Relaxed structures: LaGdO2S

The amount of F in LaGdO2S was varied, by putting it in place of one O atom (next to 3 Gd and 1 La) in cells of 30, 15 and 10 atoms. In each cell the atoms and the lattice relaxed.

F substituting for O (next to 3 Gd and 1 La) in LaGdO2S (P3m1), 16.7% F, spin-polarized, relaxed in PBE (VASP):
{"group": "P31m", "cell": {"a": 6.934, "c": 6.803}, "sites": [["F", "1a", 0, 0, 0.6406], ["Gd", "3c", 0, 0.6489, 0.7209], ["La", "1a", 0, 0, 0.2639], ["La", "2b", "1/3", "2/3", 0.2812], ["O", "2b", "1/3", "2/3", 0.6341], ["O", "3c", 0, 0.6727, 0.3805], ["S", "3c", 0, 0.3296, 0.9869]]}
